Relaxed structures: Hg4SeTe3

In Hg4SeTe3, every Hg atom was replaced by Zn or Cd. Each began in the structure of Hg4SeTe3, and the atoms and the lattice relaxed within its symmetry.

Zn4SeTe3 (P-4m2), relaxed in PBEsol (VASP):
{"group": "P-4m2", "cell": {"a": 4.226, "c": 11.874}, "sites": [["Se", "1b", 0.5, 0.5, 0], ["Te", "1c", 0.5, 0.5, 0.5], ["Te", "2e", 0, 0, 0.2406], ["Zn", "2g", 0, 0.5, 0.3701], ["Zn", "2g", 0, 0.5, 0.8888]]}

Cd4SeTe3 (P-4m2), held on the lattice of Hg4SeTe3, relaxed in PBEsol (VASP):
{"group": "P-4m2", "cell": {"a": 4.554, "c": 12.792}, "sites": [["Cd", "2g", 0, 0.5, 0.3702], ["Cd", "2g", 0, 0.5, 0.8882], ["Se", "1b", 0.5, 0.5, 0], ["Te", "1c", 0.5, 0.5, 0.5], ["Te", "2e", 0, 0, 0.2409]]}
